Relaxed structures: Ga4Al4Te3Se5

One point defect at a time was put into Ga4Al4Te3Se5: Se vacancy (site 3 of 5); Te vacancy (site 1 of 3); Te vacancy (site 2 of 3). The perfect cell has 48 atoms. Its lattice was held, and the atoms relaxed.

Ga4Al4Te3Se5 (P3m1), relaxed in r2SCAN+D3(BJ)-ATM:
{"group": "P3m1", "cell": {"a": 3.879, "c": 33.328}, "sites": [["Al", "1a", 0, 0, 0.4643], ["Al", "1b", "1/3", "2/3", 0.2082], ["Al", "1b", "1/3", "2/3", 0.2852], ["Al", "1c", "2/3", "1/3", 0.7916], ["Ga", "1a", 0, 0, 0.0429], ["Ga", "1a", 0, 0, 0.5388], ["Ga", "1a", 0, 0, 0.9701], ["Ga", "1c", "2/3", "1/3", 0.7175], ["Se", "1a", 0, 0, 0.176], ["Se", "1a", 0, 0, 0.3177], ["Se", "1a", 0, 0, 0.8238], ["Se", "1b", "1/3", "2/3", 0.5723], ["Se", "1c", "2/3", "1/3", 0.0759], ["Te", "1a", 0, 0, 0.6771], ["Te", "1b", "1/3", "2/3", 0.4238], ["Te", "1c", "2/3", "1/3", 0.9299]]}

A neutral Se vacancy (site 3 of 5) in Ga4Al4Te3Se5 (P3m1), 48-atom cell, relaxed in r2SCAN+D3(BJ):
{"group": "P31m", "cell": {"a": 6.71, "c": 33.166}, "sites": [["Al", "1a", 0, 0, 0.5372], ["Al", "2b", "1/3", "2/3", 0.5369], ["Al", "3c", 0, 0.2959, 0.7953], ["Al", "3c", 0, 0.3203, 0.7177], ["Al", "3c", 0, 0.6667, 0.2074], ["Ga", "1a", 0, 0, 0.0279], ["Ga", "1a", 0, 0, 0.4622], ["Ga", "1a", 0, 0, 0.9549], ["Ga", "2b", "1/3", "2/3", 0.0272], ["Ga", "2b", "1/3", "2/3", 0.462], ["Ga", "2b", "1/3", "2/3", 0.954], ["Ga", "3c", 0, 0.6667, 0.2819], ["Se", "1a", 0, 0, 0.1749], ["Se", "1a", 0, 0, 0.6806], ["Se", "2b", "1/3", "2/3", 0.175], ["Se", "2b", "1/3", "2/3", 0.6876], ["Se", "2b", "1/3", "2/3", 0.8233], ["Se", "3c", 0, 0.3331, 0.4284], ["Se", "3c", 0, 0.6686, 0.9209], ["Te", "1a", 0, 0, 0.3226], ["Te", "2b", "1/3", "2/3", 0.3226], ["Te", "3c", 0, 0.334, 0.5778], ["Te", "3c", 0, 0.6657, 0.0679]]}

A neutral Se vacancy (site 3 of 5) in Ga4Al4Te3Se5 (P3m1), 48-atom cell, relaxed in rVV10:
{"group": "P31m", "cell": {"a": 6.85, "c": 32.968}, "sites": [["Al", "1a", 0, 0, 0.4624], ["Al", "2b", "1/3", "2/3", 0.4627], ["Al", "3c", 0, 0.3333, 0.7928], ["Al", "3c", 0, 0.677, 0.2832], ["Al", "3c", 0, 0.6994, 0.2046], ["Ga", "1a", 0, 0, 0.0457], ["Ga", "1a", 0, 0, 0.5388], ["Ga", "1a", 0, 0, 0.9708], ["Ga", "2b", "1/3", "2/3", 0.0468], ["Ga", "2b", "1/3", "2/3", 0.539], ["Ga", "2b", "1/3", "2/3", 0.9716], ["Ga", "3c", 0, 0.3332, 0.7168], ["Se", "1a", 0, 0, 0.3202], ["Se", "1a", 0, 0, 0.8259], ["Se", "2b", "1/3", "2/3", 0.1754], ["Se", "2b", "1/3", "2/3", 0.3145], ["Se", "2b", "1/3", "2/3", 0.8259], ["Se", "3c", 0, 0.3308, 0.081], ["Se", "3c", 0, 0.667, 0.5737], ["Te", "1a", 0, 0, 0.6751], ["Te", "2b", "1/3", "2/3", 0.6752], ["Te", "3c", 0, 0.3345, 0.9298], ["Te", "3c", 0, 0.6659, 0.4213]]}

A neutral Se vacancy (site 3 of 5) in Ga4Al4Te3Se5 (P3m1), 48-atom cell, relaxed in r2SCAN+D3(BJ)-ATM:
{"group": "P31m", "cell": {"a": 6.718, "c": 33.328}, "sites": [["Al", "1a", 0, 0, 0.537], ["Al", "2b", "1/3", "2/3", 0.5368], ["Al", "3c", 0, 0.297, 0.7951], ["Al", "3c", 0, 0.3207, 0.7179], ["Al", "3c", 0, 0.6667, 0.2075], ["Ga", "1a", 0, 0, 0.0277], ["Ga", "1a", 0, 0, 0.4624], ["Ga", "1a", 0, 0, 0.955], ["Ga", "2b", "1/3", "2/3", 0.0271], ["Ga", "2b", "1/3", "2/3", 0.4622], ["Ga", "2b", "1/3", "2/3", 0.9542], ["Ga", "3c", 0, 0.6667, 0.2817], ["Se", "1a", 0, 0, 0.1752], ["Se", "1a", 0, 0, 0.6811], ["Se", "2b", "1/3", "2/3", 0.1753], ["Se", "2b", "1/3", "2/3", 0.6879], ["Se", "2b", "1/3", "2/3", 0.823], ["Se", "3c", 0, 0.3331, 0.4288], ["Se", "3c", 0, 0.6685, 0.9213], ["Te", "1a", 0, 0, 0.3221], ["Te", "2b", "1/3", "2/3", 0.3221], ["Te", "3c", 0, 0.3339, 0.5774], ["Te", "3c", 0, 0.6658, 0.0676]]}

A neutral Te vacancy (site 1 of 3) in Ga4Al4Te3Se5 (P3m1), 48-atom cell, relaxed in r2SCAN+D3(BJ):
{"group": "P31m", "cell": {"a": 6.71, "c": 33.166}, "sites": [["Al", "1a", 0, 0, 0.5332], ["Al", "2b", "1/3", "2/3", 0.5327], ["Al", "3c", 0, 0.3333, 0.7912], ["Al", "3c", 0, 0.3333, 0.7137], ["Al", "3c", 0, 0.6857, 0.2117], ["Ga", "1a", 0, 0, 0.0317], ["Ga", "1a", 0, 0, 0.4584], ["Ga", "1a", 0, 0, 0.9584], ["Ga", "2b", "1/3", "2/3", 0.0311], ["Ga", "2b", "1/3", "2/3", 0.4577], ["Ga", "2b", "1/3", "2/3", 0.958], ["Ga", "3c", 0, 0.7375, 0.2865], ["Se", "1a", 0, 0, 0.1725], ["Se", "1a", 0, 0, 0.681], ["Se", "1a", 0, 0, 0.8237], ["Se", "2b", "1/3", "2/3", 0.1832], ["Se", "2b", "1/3", "2/3", 0.6811], ["Se", "2b", "1/3", "2/3", 0.8237], ["Se", "3c", 0, 0.3317, 0.4243], ["Se", "3c", 0, 0.6672, 0.9248], ["Te", "2b", "1/3", "2/3", 0.3214], ["Te", "3c", 0, 0.3341, 0.5737], ["Te", "3c", 0, 0.6655, 0.0718]]}

A neutral Te vacancy (site 1 of 3) in Ga4Al4Te3Se5 (P3m1), 48-atom cell, relaxed in rVV10:
{"group": "P31m", "cell": {"a": 6.85, "c": 32.968}, "sites": [["Al", "1a", 0, 0, 0.4663], ["Al", "2b", "1/3", "2/3", 0.4669], ["Al", "3c", 0, 0.3169, 0.7885], ["Al", "3c", 0, 0.6667, 0.287], ["Al", "3c", 0, 0.6667, 0.2086], ["Ga", "1a", 0, 0, 0.0424], ["Ga", "1a", 0, 0, 0.5425], ["Ga", "1a", 0, 0, 0.9671], ["Ga", "2b", "1/3", "2/3", 0.0429], ["Ga", "2b", "1/3", "2/3", 0.5434], ["Ga", "2b", "1/3", "2/3", 0.9678], ["Ga", "3c", 0, 0.2659, 0.7119], ["Se", "1a", 0, 0, 0.1754], ["Se", "1a", 0, 0, 0.3204], ["Se", "1a", 0, 0, 0.8277], ["Se", "2b", "1/3", "2/3", 0.1754], ["Se", "2b", "1/3", "2/3", 0.3204], ["Se", "2b", "1/3", "2/3", 0.8182], ["Se", "3c", 0, 0.3326, 0.0772], ["Se", "3c", 0, 0.6689, 0.5779], ["Te", "2b", "1/3", "2/3", 0.6755], ["Te", "3c", 0, 0.3349, 0.926], ["Te", "3c", 0, 0.6657, 0.4254]]}

A neutral Te vacancy (site 1 of 3) in Ga4Al4Te3Se5 (P3m1), 48-atom cell, relaxed in r2SCAN+D3(BJ)-ATM:
{"group": "P31m", "cell": {"a": 6.718, "c": 33.328}, "sites": [["Al", "1a", 0, 0, 0.5331], ["Al", "2b", "1/3", "2/3", 0.5326], ["Al", "3c", 0, 0.3333, 0.791], ["Al", "3c", 0, 0.3333, 0.7139], ["Al", "3c", 0, 0.6856, 0.2117], ["Ga", "1a", 0, 0, 0.0315], ["Ga", "1a", 0, 0, 0.4586], ["Ga", "1a", 0, 0, 0.9585], ["Ga", "2b", "1/3", "2/3", 0.031], ["Ga", "2b", "1/3", "2/3", 0.458], ["Ga", "2b", "1/3", "2/3", 0.9582], ["Ga", "3c", 0, 0.737, 0.2863], ["Se", "1a", 0, 0, 0.1728], ["Se", "1a", 0, 0, 0.6814], ["Se", "1a", 0, 0, 0.8233], ["Se", "2b", "1/3", "2/3", 0.1834], ["Se", "2b", "1/3", "2/3", 0.6814], ["Se", "2b", "1/3", "2/3", 0.8233], ["Se", "3c", 0, 0.3319, 0.4247], ["Se", "3c", 0, 0.6671, 0.9252], ["Te", "2b", "1/3", "2/3", 0.321], ["Te", "3c", 0, 0.334, 0.5733], ["Te", "3c", 0, 0.6656, 0.0714]]}

A neutral Te vacancy (site 2 of 3) in Ga4Al4Te3Se5 (P3m1), 48-atom cell, relaxed in r2SCAN+D3(BJ):
{"group": "P31m", "cell": {"a": 6.71, "c": 33.166}, "sites": [["Al", "1a", 0, 0, 0.2059], ["Al", "2b", "1/3", "2/3", 0.2052], ["Al", "3c", 0, 0.3333, 0.5352], ["Al", "3c", 0, 0.667, 0.7156], ["Al", "3c", 0, 0.6671, 0.7931], ["Ga", "1a", 0, 0, 0.2803], ["Ga", "2b", "1/3", "2/3", 0.2798], ["Ga", "3c", 0, 0.2645, 0.0337], ["Ga", "3c", 0, 0.3146, 0.96], ["Ga", "3c", 0, 0.3333, 0.4603], ["Se", "1a", 0, 0, 0.9202], ["Se", "2b", "1/3", "2/3", 0.9305], ["Se", "3c", 0, 0.3318, 0.173], ["Se", "3c", 0, 0.3335, 0.683], ["Se", "3c", 0, 0.3341, 0.8255], ["Se", "3c", 0, 0.6667, 0.4267], ["Te", "2b", "1/3", "2/3", 0.0685], ["Te", "3c", 0, 0.3341, 0.3206], ["Te", "3c", 0, 0.6667, 0.576]]}

A neutral Te vacancy (site 2 of 3) in Ga4Al4Te3Se5 (P3m1), 48-atom cell, relaxed in rVV10:
{"group": "P31m", "cell": {"a": 6.85, "c": 32.968}, "sites": [["Al", "1a", 0, 0, 0.7942], ["Al", "2b", "1/3", "2/3", 0.7951], ["Al", "3c", 0, 0.3329, 0.2849], ["Al", "3c", 0, 0.3329, 0.2065], ["Al", "3c", 0, 0.6666, 0.4644], ["Ga", "1a", 0, 0, 0.7183], ["Ga", "2b", "1/3", "2/3", 0.719], ["Ga", "3c", 0, 0.6666, 0.5407], ["Ga", "3c", 0, 0.6838, 0.0409], ["Ga", "3c", 0, 0.7343, 0.965], ["Se", "1a", 0, 0, 0.0817], ["Se", "2b", "1/3", "2/3", 0.0719], ["Se", "3c", 0, 0.3333, 0.5756], ["Se", "3c", 0, 0.6656, 0.1734], ["Se", "3c", 0, 0.6664, 0.3183], ["Se", "3c", 0, 0.6686, 0.8279], ["Te", "2b", "1/3", "2/3", 0.9289], ["Te", "3c", 0, 0.3333, 0.4231], ["Te", "3c", 0, 0.6657, 0.6771]]}

A neutral Te vacancy (site 2 of 3) in Ga4Al4Te3Se5 (P3m1), 48-atom cell, relaxed in r2SCAN+D3(BJ)-ATM:
{"group": "P31m", "cell": {"a": 6.718, "c": 33.328}, "sites": [["Al", "1a", 0, 0, 0.206], ["Al", "2b", "1/3", "2/3", 0.2054], ["Al", "3c", 0, 0.3334, 0.5351], ["Al", "3c", 0, 0.6669, 0.7158], ["Al", "3c", 0, 0.667, 0.7929], ["Ga", "1a", 0, 0, 0.2801], ["Ga", "2b", "1/3", "2/3", 0.2796], ["Ga", "3c", 0, 0.265, 0.0336], ["Ga", "3c", 0, 0.3147, 0.9602], ["Ga", "3c", 0, 0.3333, 0.4605], ["Se", "1a", 0, 0, 0.9206], ["Se", "2b", "1/3", "2/3", 0.9308], ["Se", "3c", 0, 0.3319, 0.1734], ["Se", "3c", 0, 0.3335, 0.6833], ["Se", "3c", 0, 0.3341, 0.8252], ["Se", "3c", 0, 0.6667, 0.427], ["Te", "2b", "1/3", "2/3", 0.0682], ["Te", "3c", 0, 0.334, 0.3202], ["Te", "3c", 0, 0.6667, 0.5756]]}
